Relaxed structures: LiNbO3

In LiNbO3, one Nb atom in 8 was replaced by Sc, Sb or Te. All runs used one cell of 40 atoms, in which the atoms and the lattice relaxed.

LiNbO3 (R-3), relaxed in r2SCAN+D3(BJ) (our DFT code):
{"group": "R-3", "cell": {"a": 5.188, "c": 14.075}, "sites": [["Li", "6c", 0, 0, 0.1431], ["Nb", "6c", 0, 0, 0.3565], ["O", "18f", 0.0168, 0.6398, 0.9216]]}

Sc substituting for Nb in LiNbO3 (R-3), 1 in 8, spin-polarized, relaxed in r2SCAN (our DFT code):
{"group": "R3", "cell": {"a": 10.453, "c": 14.208}, "sites": [["Li", "3a", 0, 0, 0.1422], ["Li", "3a", 0, 0, 0.8636], ["Li", "9b", 0.164, 0.8294, 0.1891], ["Li", "9b", 0.1661, 0.3387, 0.4749], ["Nb", "3a", 0, 0, 0.3567], ["Nb", "9b", 0.0002, 0.5055, 0.3559], ["Nb", "9b", 0.0015, 0.4983, 0.6426], ["O", "9b", 0.0053, 0.32, 0.074], ["O", "9b", 0.0123, 0.8224, 0.0773], ["O", "9b", 0.0125, 0.8472, 0.7468], ["O", "9b", 0.0218, 0.6751, 0.5894], ["O", "9b", 0.0227, 0.1869, 0.5893], ["O", "9b", 0.1564, 0.4844, 0.5882], ["O", "9b", 0.1593, 0.0152, 0.2548], ["O", "9b", 0.1741, 0.1507, 0.4118], ["Sc", "3a", 0, 0, 0.6549]]}

Sc substituting for Nb in LiNbO3 (R-3), 1 in 8, spin-polarized, relaxed in PBEsol (our DFT code):
{"group": "R3", "cell": {"a": 10.423, "c": 14.135}, "sites": [["Li", "3a", 0, 0, 0.1411], ["Li", "3a", 0, 0, 0.8582], ["Li", "9b", 0.0003, 0.5019, 0.1429], ["Li", "9b", 0.1653, 0.3365, 0.1905], ["Nb", "3a", 0, 0, 0.355], ["Nb", "9b", 0.0019, 0.5032, 0.6439], ["Nb", "9b", 0.0042, 0.5015, 0.3544], ["O", "9b", 0.0096, 0.3196, 0.0773], ["O", "9b", 0.0098, 0.8198, 0.0762], ["O", "9b", 0.0131, 0.8498, 0.7472], ["O", "9b", 0.0215, 0.6768, 0.5878], ["O", "9b", 0.0261, 0.1887, 0.5893], ["O", "9b", 0.1553, 0.4842, 0.5888], ["O", "9b", 0.1593, 0.0165, 0.2553], ["O", "9b", 0.1743, 0.152, 0.4116], ["Sc", "3a", 0, 0, 0.6503]]}

Sc substituting for Nb in LiNbO3 (R-3), 1 in 8, spin-polarized, relaxed in r2SCAN+D3(BJ) (our DFT code):
{"group": "R3", "cell": {"a": 10.413, "c": 14.059}, "sites": [["Li", "3a", 0, 0, 0.1423], ["Li", "3a", 0, 0, 0.8617], ["Li", "9b", 0.1643, 0.8303, 0.1892], ["Li", "9b", 0.1667, 0.3383, 0.475], ["Nb", "3a", 0, 0, 0.3571], ["Nb", "9b", 0.0006, 0.5055, 0.3562], ["Nb", "9b", 0.0017, 0.4985, 0.6424], ["O", "9b", 0.0059, 0.3209, 0.0749], ["O", "9b", 0.0116, 0.8472, 0.7472], ["O", "9b", 0.0125, 0.823, 0.0781], ["O", "9b", 0.0214, 0.6756, 0.5887], ["O", "9b", 0.0216, 0.1874, 0.5889], ["O", "9b", 0.1572, 0.4848, 0.5877], ["O", "9b", 0.1589, 0.0144, 0.2544], ["O", "9b", 0.1744, 0.1519, 0.4126], ["Sc", "3a", 0, 0, 0.6534]]}

Sc substituting for Nb in LiNbO3 (R-3), 1 in 8, spin-polarized, relaxed in HSE06 (our DFT code):
{"group": "R3", "cell": {"a": 10.44, "c": 14.361}, "sites": [["Li", "3a", 0, 0, 0.1428], ["Li", "3a", 0, 0, 0.8724], ["Li", "9b", 0.1606, 0.8221, 0.1897], ["Li", "9b", 0.1619, 0.3441, 0.4748], ["Nb", "3a", 0, 0, 0.3556], ["Nb", "9b", 0.1586, 0.8223, 0.6873], ["Nb", "9b", 0.1598, 0.3337, 0.9769], ["O", "9b", 0.0012, 0.3166, 0.071], ["O", "9b", 0.0131, 0.8236, 0.0763], ["O", "9b", 0.0135, 0.8442, 0.7458], ["O", "9b", 0.0183, 0.1807, 0.5893], ["O", "9b", 0.0219, 0.6706, 0.5909], ["O", "9b", 0.1554, 0.4811, 0.5881], ["O", "9b", 0.1586, 0.0144, 0.2553], ["O", "9b", 0.1751, 0.1464, 0.41], ["Sc", "3a", 0, 0, 0.6628]]}

Sb substituting for Nb in LiNbO3 (R-3), 1 in 8, relaxed in r2SCAN (our DFT code):
{"group": "R3", "cell": {"a": 10.431, "c": 14.227}, "sites": [["Li", "3a", 0, 0, 0.1444], ["Li", "3a", 0, 0, 0.859], ["Li", "9b", 0.0069, 0.5037, 0.1441], ["Li", "9b", 0.1667, 0.341, 0.1927], ["Nb", "3a", 0, 0, 0.3561], ["Nb", "9b", 0.1637, 0.3357, 0.6881], ["Nb", "9b", 0.1649, 0.8297, 0.9773], ["O", "9b", 0.0063, 0.8175, 0.0765], ["O", "9b", 0.0099, 0.3183, 0.0792], ["O", "9b", 0.0121, 0.855, 0.7417], ["O", "9b", 0.0207, 0.1761, 0.5882], ["O", "9b", 0.0231, 0.674, 0.587], ["O", "9b", 0.1499, 0.475, 0.5891], ["O", "9b", 0.1579, 0.0148, 0.256], ["O", "9b", 0.1749, 0.1532, 0.4103], ["Sb", "3a", 0, 0, 0.6498]]}

Sb substituting for Nb in LiNbO3 (R-3), 1 in 8, relaxed in PBEsol (our DFT code):
{"group": "R3", "cell": {"a": 10.411, "c": 14.197}, "sites": [["Li", "3a", 0, 0, 0.1445], ["Li", "3a", 0, 0, 0.8584], ["Li", "9b", 0.007, 0.5032, 0.1441], ["Li", "9b", 0.1664, 0.3398, 0.1927], ["Nb", "3a", 0, 0, 0.3553], ["Nb", "9b", 0.1649, 0.3365, 0.6876], ["Nb", "9b", 0.1658, 0.8305, 0.9782], ["O", "9b", 0.0073, 0.818, 0.0771], ["O", "9b", 0.0101, 0.3177, 0.0793], ["O", "9b", 0.0123, 0.8545, 0.7418], ["O", "9b", 0.0212, 0.1778, 0.5875], ["O", "9b", 0.0238, 0.6738, 0.5874], ["O", "9b", 0.1499, 0.4745, 0.5889], ["O", "9b", 0.1576, 0.0146, 0.2559], ["O", "9b", 0.1751, 0.1528, 0.4105], ["Sb", "3a", 0, 0, 0.6489]]}

Sb substituting for Nb in LiNbO3 (R-3), 1 in 8, relaxed in SG4 (VASP):
{"group": "R3", "cell": {"a": 10.408, "c": 14.227}, "sites": [["Li", "3a", 0, 0, 0.1447], ["Li", "3a", 0, 0, 0.8585], ["Li", "9b", 0.0069, 0.5033, 0.1442], ["Li", "9b", 0.1664, 0.3398, 0.1926], ["Nb", "3a", 0, 0, 0.3551], ["Nb", "9b", 0.1648, 0.3365, 0.6874], ["Nb", "9b", 0.1657, 0.8304, 0.9784], ["O", "9b", 0.0073, 0.8178, 0.0769], ["O", "9b", 0.0101, 0.3176, 0.0791], ["O", "9b", 0.0124, 0.8545, 0.7416], ["O", "9b", 0.0213, 0.178, 0.5876], ["O", "9b", 0.0239, 0.6738, 0.5876], ["O", "9b", 0.1499, 0.4746, 0.5892], ["O", "9b", 0.1576, 0.0147, 0.2561], ["O", "9b", 0.175, 0.1527, 0.4102], ["Sb", "3a", 0, 0, 0.6493]]}

Sb substituting for Nb in LiNbO3 (R-3), 1 in 8, relaxed in r2SCAN+D3(BJ) (our DFT code):
{"group": "R3", "cell": {"a": 10.389, "c": 14.08}, "sites": [["Li", "3a", 0, 0, 0.1442], ["Li", "3a", 0, 0, 0.8592], ["Li", "9b", 0.0063, 0.5029, 0.1439], ["Li", "9b", 0.1671, 0.3402, 0.1927], ["Nb", "3a", 0, 0, 0.3566], ["Nb", "9b", 0.1642, 0.3357, 0.6884], ["Nb", "9b", 0.1653, 0.8301, 0.9769], ["O", "9b", 0.007, 0.8187, 0.0772], ["O", "9b", 0.01, 0.3191, 0.0797], ["O", "9b", 0.0109, 0.8542, 0.7424], ["O", "9b", 0.0204, 0.1764, 0.5876], ["O", "9b", 0.0223, 0.6741, 0.5866], ["O", "9b", 0.1511, 0.4757, 0.5884], ["O", "9b", 0.1575, 0.0135, 0.2554], ["O", "9b", 0.1754, 0.1541, 0.4109], ["Sb", "3a", 0, 0, 0.6495]]}

Sb substituting for Nb in LiNbO3 (R-3), 1 in 8, relaxed in HSE06 (our DFT code):
{"group": "R3", "cell": {"a": 10.41, "c": 14.311}, "sites": [["Li", "3a", 0, 0, 0.1443], ["Li", "3a", 0, 0, 0.8592], ["Li", "9b", 0.0076, 0.5049, 0.1439], ["Li", "9b", 0.1665, 0.3425, 0.1935], ["Nb", "3a", 0, 0, 0.3549], ["Nb", "9b", 0.1635, 0.3359, 0.6871], ["Nb", "9b", 0.1644, 0.8293, 0.9782], ["O", "9b", 0.0055, 0.816, 0.0755], ["O", "9b", 0.0097, 0.3172, 0.0782], ["O", "9b", 0.0136, 0.8558, 0.7408], ["O", "9b", 0.0211, 0.1757, 0.5889], ["O", "9b", 0.0241, 0.6739, 0.5879], ["O", "9b", 0.1487, 0.4747, 0.5901], ["O", "9b", 0.1586, 0.0166, 0.2568], ["O", "9b", 0.1742, 0.152, 0.4094], ["Sb", "3a", 0, 0, 0.6506]]}

Te substituting for Nb in LiNbO3 (R-3), 1 in 8, spin-polarized, relaxed in r2SCAN (our DFT code):
{"group": "R3", "cell": {"a": 10.459, "c": 14.22}, "sites": [["Li", "3a", 0, 0, 0.143], ["Li", "3a", 0, 0, 0.8621], ["Li", "9b", 0.0057, 0.504, 0.1428], ["Li", "9b", 0.1644, 0.3351, 0.1912], ["Nb", "3a", 0, 0, 0.3553], ["Nb", "9b", 0.1639, 0.8294, 0.9772], ["Nb", "9b", 0.164, 0.3366, 0.6884], ["O", "9b", 0.0075, 0.8187, 0.0766], ["O", "9b", 0.0101, 0.319, 0.0788], ["O", "9b", 0.0139, 0.8536, 0.7437], ["O", "9b", 0.0216, 0.1803, 0.5883], ["O", "9b", 0.0229, 0.6751, 0.5877], ["O", "9b", 0.1518, 0.4793, 0.5897], ["O", "9b", 0.1587, 0.0159, 0.2556], ["O", "9b", 0.1741, 0.1527, 0.4103], ["Te", "3a", 0, 0, 0.6486]]}

Te substituting for Nb in LiNbO3 (R-3), 1 in 8, spin-polarized, relaxed in PBEsol (our DFT code):
{"group": "R3", "cell": {"a": 10.438, "c": 14.187}, "sites": [["Li", "3a", 0, 0, 0.143], ["Li", "3a", 0, 0, 0.8618], ["Li", "9b", 0.0059, 0.5037, 0.143], ["Li", "9b", 0.1642, 0.3344, 0.1913], ["Nb", "3a", 0, 0, 0.3545], ["Nb", "9b", 0.1647, 0.83, 0.978], ["Nb", "9b", 0.165, 0.3373, 0.6879], ["O", "9b", 0.0083, 0.8193, 0.0769], ["O", "9b", 0.0105, 0.3185, 0.0789], ["O", "9b", 0.0141, 0.8531, 0.7438], ["O", "9b", 0.0222, 0.182, 0.5877], ["O", "9b", 0.0235, 0.675, 0.588], ["O", "9b", 0.1519, 0.4788, 0.5895], ["O", "9b", 0.1583, 0.0157, 0.2554], ["O", "9b", 0.1744, 0.1524, 0.4104], ["Te", "3a", 0, 0, 0.6481]]}

Te substituting for Nb in LiNbO3 (R-3), 1 in 8, spin-polarized, relaxed in r2SCAN+D3(BJ) (our DFT code):
{"group": "R3", "cell": {"a": 10.418, "c": 14.07}, "sites": [["Li", "3a", 0, 0, 0.1429], ["Li", "3a", 0, 0, 0.8617], ["Li", "9b", 0.0052, 0.5032, 0.1428], ["Li", "9b", 0.165, 0.3346, 0.1911], ["Nb", "3a", 0, 0, 0.3558], ["Nb", "9b", 0.1644, 0.8298, 0.9768], ["Nb", "9b", 0.1645, 0.3366, 0.6888], ["O", "9b", 0.0082, 0.82, 0.0772], ["O", "9b", 0.0103, 0.3198, 0.0793], ["O", "9b", 0.0127, 0.8529, 0.7444], ["O", "9b", 0.0211, 0.1805, 0.5877], ["O", "9b", 0.0222, 0.6754, 0.5873], ["O", "9b", 0.1528, 0.4796, 0.589], ["O", "9b", 0.1582, 0.0146, 0.255], ["O", "9b", 0.1746, 0.1535, 0.411], ["Te", "3a", 0, 0, 0.6481]]}

Te substituting for Nb in LiNbO3 (R-3), 1 in 8, spin-polarized, relaxed in HSE06 (our DFT code):
{"group": "R3", "cell": {"a": 10.437, "c": 14.305}, "sites": [["Li", "3a", 0, 0, 0.1424], ["Li", "3a", 0, 0, 0.8637], ["Li", "9b", 0.0066, 0.5056, 0.1425], ["Li", "9b", 0.1633, 0.3357, 0.1919], ["Nb", "3a", 0, 0, 0.3541], ["Nb", "9b", 0.1637, 0.8293, 0.978], ["Nb", "9b", 0.164, 0.3367, 0.6875], ["O", "9b", 0.0067, 0.8175, 0.0755], ["O", "9b", 0.0098, 0.3178, 0.0778], ["O", "9b", 0.0152, 0.8539, 0.7428], ["O", "9b", 0.0222, 0.1798, 0.5891], ["O", "9b", 0.0237, 0.6748, 0.5886], ["O", "9b", 0.1508, 0.4791, 0.5907], ["O", "9b", 0.1593, 0.0174, 0.2563], ["O", "9b", 0.1735, 0.1515, 0.4092], ["Te", "3a", 0, 0, 0.6496]]}
